Relaxed structures: Sc4GeAlC2

A uniaxial stress strained Sc4GeAlC2 along [0001]. Positive strain is tensile. Indices refer to the conventional cell of the ordered crystal (P-6m2). The atoms and the rest of the lattice relaxed, so that the only stress is the imposed one.

Sc4GeAlC2 (P-6m2), -3% uniaxial strain along [0001], relaxed in PBE (GPAW):
{"group": "P-6m2", "cell": {"a": 3.321, "c": 14.12}, "sites": [["Al", "1b", 0, 0, 0.5], ["C", "2i", "2/3", "1/3", 0.2425], ["Ge", "1c", "1/3", "2/3", 0], ["Sc", "2g", 0, 0, 0.1562], ["Sc", "2h", "1/3", "2/3", 0.3284]]}

Sc4GeAlC2 (P-6m2), -1.5% uniaxial strain along [0001], relaxed in PBE (GPAW):
{"group": "P-6m2", "cell": {"a": 3.311, "c": 14.339}, "sites": [["Al", "1b", 0, 0, 0.5], ["C", "2i", "2/3", "1/3", 0.2422], ["Ge", "1c", "1/3", "2/3", 0], ["Sc", "2g", 0, 0, 0.1566], ["Sc", "2h", "1/3", "2/3", 0.3277]]}

Sc4GeAlC2 (P-6m2), +1.5% uniaxial strain along [0001], relaxed in PBE (GPAW):
{"group": "P-6m2", "cell": {"a": 3.296, "c": 14.775}, "sites": [["Al", "1b", 0, 0, 0.5], ["C", "2i", "2/3", "1/3", 0.2417], ["Ge", "1c", "1/3", "2/3", 0], ["Sc", "2g", 0, 0, 0.1575], ["Sc", "2h", "1/3", "2/3", 0.3261]]}

Sc4GeAlC2 (P-6m2), +3% uniaxial strain along [0001], relaxed in PBE (GPAW):
{"group": "P-6m2", "cell": {"a": 3.29, "c": 14.994}, "sites": [["Al", "1b", 0, 0, 0.5], ["C", "2i", "2/3", "1/3", 0.2415], ["Ge", "1c", "1/3", "2/3", 0], ["Sc", "2g", 0, 0, 0.158], ["Sc", "2h", "1/3", "2/3", 0.3251]]}

Sc4GeAlC2 (P-6m2), +3% uniaxial strain along [0001], other dimensions held, relaxed in PBE (GPAW):
{"group": "P-6m2", "cell": {"a": 3.303, "c": 14.994}, "sites": [["Al", "1b", 0, 0, 0.5], ["C", "2i", "2/3", "1/3", 0.2414], ["Ge", "1c", "1/3", "2/3", 0], ["Sc", "2g", 0, 0, 0.158], ["Sc", "2h", "1/3", "2/3", 0.3249]]}
